NbGeSi2O8 (Pm)

NbGeSi2O8 was built from TiGeSi2O8 (Pm; itself made from SiO2 by substitution) by replacing Ti by Nb.

VASP relaxed the cell in r2SCAN, with PBE PAW potentials (O, Si, Ge_d, Nb_sv), a 520 eV cutoff, Gaussian smearing of 0.1 eV. A copy was also relaxed with the machine-learned potential MACE-MPA-0.

Computing times, on virtual CPUs of a shared AMD EPYC server
Method | k-points | One run
r2SCAN (VASP) | 7×11×4 | not given
r2SCAN (GPAW) | 7×11×4 | 7.1 min on 8 CPUs
LAK (VASP) | 7×11×4 | not given
mTASK (VASP) | 7×11×4 | not given
MACE-MPA-0 | n/a | under 1 s on 1 CPU
One run is the wall time to compute the 12-atom cell from scratch, at fixed geometry with those k-points, plus any analysis of its bands, orbitals and charges, which differs between methods.

The density of states is a broadened average over interpolated bands, and can be 20% or more from the value at the Fermi level itself.

The crystal is monoclinic (Pm). Its primitive cell in POSCAR format:
NbGeSi2O8
1.0
4.4151 0 -0.0313
0 2.7754 0
-0.0634 0 8.9114
O Si Nb Ge
8 2 1 1
Direct
0.3045 0 0.6316
0.232 0.5 0.8896
0.7067 0 0.8304
0.8275 0.5 0.5864
0.3065 0 0.1766
0.1841 0.5 0.4008
0.6839 0 0.3606
0.7576 0.5 0.1237
0.4943 0.5 0.2686
0.9997 0 0.4937
0.9989 0 0.0071
0.5043 0.5 0.7309

Formation energy (eV/atom): r2SCAN gives −2.582, MACE-MPA-0 gives −2.426
Volume per atom (Å³): r2SCAN gives 9.10, MACE-MPA-0 gives 9.56
Bulk modulus (GPa): MACE-MPA-0 gives 231
Density of states within 0.4 eV of E_F (states/eV per atom): r2SCAN gives 0.10

It has no band gap in r2SCAN, and the states at the Fermi level are mainly Nb d and O p. Local-orbital LDA in the program SIESTA has no result, as its relaxation didn't settle in 14 steps.

At 0 K, MACE-MPA-0 finds no imaginary vibration in a supercell of 48 atoms.